Relaxed structures: MoSeTe

In MoSeTe, every Mo atom was replaced by Zr or W. Each began in the structure of MoSeTe, and the atoms and the lattice relaxed within its symmetry.

ZrSeTe (P-6m2), relaxed in PBE+D3(BJ) (GPAW) (doubtful):
{"group": "P-6m2", "cell": {"a": 3.738, "c": 13.121}, "sites": [["Se", "2g", 0, 0, 0.1264], ["Te", "2i", "2/3", "1/3", 0.3548], ["Zr", "1b", 0, 0, 0.5], ["Zr", "1e", "2/3", "1/3", 0]]}
